V2WTi2C5 (R-3m)

This crystal was modelled from V2WNb2C5 (R-3m; itself made from Nb4WC5 by substitution) by replacing Nb by Ti.

VASP relaxed the cell in PBEsol, with PBE PAW potentials (C, Ti_sv, V_sv, W_sv), a 520 eV cutoff, Gaussian smearing of 0.1 eV. A copy was also relaxed with the machine-learned potential MACE-MPA-0.

Computing times, on virtual CPUs of a shared server
Method | k-points | One run
PBEsol (VASP) | 11×11×11 | 4.2 min on 2 CPUs
r2SCAN+rVV10 (VASP) | 11×11×11 | 8.9 min on 4 CPUs
MACE-MPA-0 | n/a | under 1 s on 1 CPU
One run is the wall time to compute the 10-atom cell from scratch, at fixed geometry with those k-points, plus any analysis of its bands, orbitals and charges, which differs between methods.

The density of states is a broadened average over interpolated bands, and can be 20% or more from the value at the Fermi level itself. The formation energy's elemental references include diamond-cubic C.

The crystal is trigonal (R-3m). Its primitive cell in extended XYZ format, in Å:
10
Lattice="-1.4969 -2.5927 0 1.4969 -2.5927 0 0 1.7285 12.218" pbc="T T T"
C 0 -1.728 9.884
C 0 0 0
C 0 -1.729 2.334
C 0 0 7.39
C 0 -3.457 4.828
V 0 -3.457 1.134
V 0 0 11.084
Ti 0 0 3.572
Ti 0 -3.457 8.646
W 0 -1.728 6.109

Property | PBEsol | MACE-MPA-0
Formation energy (eV/atom) | −0.602 | −0.561
Volume per atom (Å³) | 9.48 | 9.67
Bulk modulus (GPa) | n/a | 323
Density of states at E_F (states/eV per atom) | 0.34 | n/a

It has no band gap in PBEsol, and the states at the Fermi level are mainly V d and Ti d.

At 0 K, MACE-MPA-0 finds no imaginary vibration in a supercell of 40 atoms.